Tb6Co2Sn (Immm)

The starting structure is Materials Project mp-1208446.

Method
VASP relaxed the atoms and the lattice in PBE, with PBE PAW potentials (Co, Sn_d, Tb_3), a 520 eV cutoff, Gaussian smearing of 0.1 eV and 4×4×4 k-points along the computed cell's own vectors. The spins are collinear and spin–orbit coupling is left out, so no moment has an orbital part. An atom's moment is the part within a sphere round it, so the atoms' moments needn't add up to the cell's.

Computing times, on virtual CPUs of a shared Intel Xeon server
Method | k-points | Work | Runs | Total CPU time
PBE (VASP) | 4×4×4 | 1 cell of 18 atoms, relaxed | 4 | 7 h
A total includes any relaxation, mostly from another method's geometry, and further runs for band edges, spin states, other properties or references, whose cells and meshes can differ.

The 4f electrons of Tb are frozen in the core, as in Tb³⁺, so no computed moment includes theirs. By Hund's rules the free ion has 9 μB, from spin and orbit together, and a crystal's field can lower that. The PBE formation energy is against the pure elements, each relaxed by the same method, and has no fitted corrections. In a test on known compounds, such values lay typically 0.05 eV per atom from measured enthalpies, and over 0.18 in one case of ten. It doesn't show whether the crystal is stable against other compounds.

Results
Property | Method and value
Net spin moment of the 18-atom cell, without the 4f electrons of Tb | PBE gives 0.00 μB
Formation energy | PBE gives −0.322 eV/atom
Volume | PBE gives 25.44 Å³ per atom

In PBE the state given has no atom with a moment of 0.1 μB or more, and no gap or one of under 0.1 eV. Its spins started with sizes of 2.5 μB on Co. The crystal was first relaxed from a start with parallel spins, and two other patterns of signs were then tried at that geometry. Both ended with much the same moments as the first. An order that wasn't tried may lie lower. The relaxation kept the symmetry of the atoms and their starting spins. Any distortions of under 0.02 Å were then averaged out.

Structure
The crystal is orthorhombic, Immm (No. 71), with a = 9.427 Å, b = 9.716 Å, c = 9.997 Å. These and the sites are of the conventional cell, and the computed one has 18 atoms.

Element | Site | Position | Spin moment in PBE, without the 4f electrons of Tb (μB)
Co | 4g | 0, 0.3426, 0 | 0.00
Co | 4j | 1/2, 0, 0.1124 | 0.00
Sn | 2c | 0, 0, 1/2 | 0.00
Sn | 2a | 0, 0, 0 | 0.00
Tb | 8l | 0, 0.2065, 0.2360 | 0.00
Tb | 8n | 0.2845, 0.1834, 0 | 0.00
Tb | 8m | 0.3141, 0, 0.3244 | 0.00